Computed properties of ZnP2 (I4122)

This crystal was derived from CdP2 (I4122) by replacing Cd by Zn.

r2SCAN: meta-GGA DFT (VASP), gave the structure
G0W0@PBEsol: many-body GW (VASP), at the r2SCAN geometry

Computing times, on virtual CPUs of a shared Intel Xeon server
Method | k-points | One run
r2SCAN (VASP) | 9×9×9 | 6 min on 2 CPUs
TPSS (VASP) | 9×9×9 | 11 min on 1 CPU
MN15-L (VASP) | 9×9×9 | 26 min on 2 CPUs
HSE06 (VASP) | 8×8×8 | 16 min on 16 CPUs
DD-r2SCANH (VASP) | 5×5×5 | 8.2 min on 8 CPUs
G0W0@PBEsol (VASP) | 4×4×4 | 15 min on 16 CPUs
evGW0@r2SCAN (VASP) | 3×3×3 | 11 min on 16 CPUs
One run is the wall time to compute the 6-atom cell from scratch, at fixed geometry with those k-points, plus any analysis of its bands, orbitals and charges, which differs between methods. HSE06 (VASP) takes its exact exchange from every second k-point along each axis. One run of DD-r2SCANH (VASP) leaves out the run for its permittivity.

The G0W0@PBEsol gap is rough, as its basis and k-mesh aren't fully converged. The formation energy's elemental references include orthorhombic P. A mobility here is the drift mobility that phonons alone allow, with no impurities, defects or alloy disorder; a Hall mobility can be 0.6 to 2 times that. It is from the Boltzmann equation at the r2SCAN geometry, with bands fitted to a separate HSE06 run and spin–orbit coupling added. The phonons and couplings are PBEsol's, as the program for them takes no meta-GGA. The phonons are adjusted to match the speeds of sound and zone-centre vibrations of r2SCAN (VASP), and PBEsol's permittivity is lowered by a rule tuned to measured ones. In tests with r2SCAN the mobility was 0.7 to 1.2 times the highest measured one for the purest crystals (Si, Ge, GaAs and InP). Across 33 crystals this ratio was typically 1.3, as it was with PBEsol, and between 0.8 and 5 in four cases out of five. A change of under about 10% can be numerical. For holes, two kinds of valley lie so close in energy that HSE06's usual error could change the mobility greatly.

The crystal is tetragonal (I4122). Its primitive cell in extended XYZ format, in Å:
6
Lattice="-3.6432 3.6432 2.094 3.6432 -3.6432 2.094 3.6432 3.6432 -2.094" pbc="T T T"
P 3.181 1.822 0.524
P 1.822 3.181 -0.524
P 0.462 1.822 2.618
P 1.822 0.462 1.571
Zn 0 0 0
Zn 0 3.643 1.047

Property | r2SCAN | G0W0@PBEsol
Band gap (eV) | 1.22 | 1.45
Formation energy (eV/atom) | −0.228 | n/a
Volume per atom (Å³) | 18.53 | n/a
Electron mobility at 300 K (mean over directions), in cm²/(V s) | 365 | n/a

In r2SCAN the gap is indirect; the valence edge is mainly P p and Zn p; the conduction edge is mainly Zn s and P s. The self-consistent evGW0@r2SCAN in the program VASP gives a band gap of 1.74 eV. PBEsol in the program Quantum ESPRESSO disagrees on the band gap, giving 0.83 eV. LDA in the program VASP disagrees on the band gap, giving 0.84 eV.

A sample of this composition has been made, with a cell that fits P43212 (quoted by Shportko et al., 2016).

At 0 K, r2SCAN finds no imaginary vibration at the zone centre.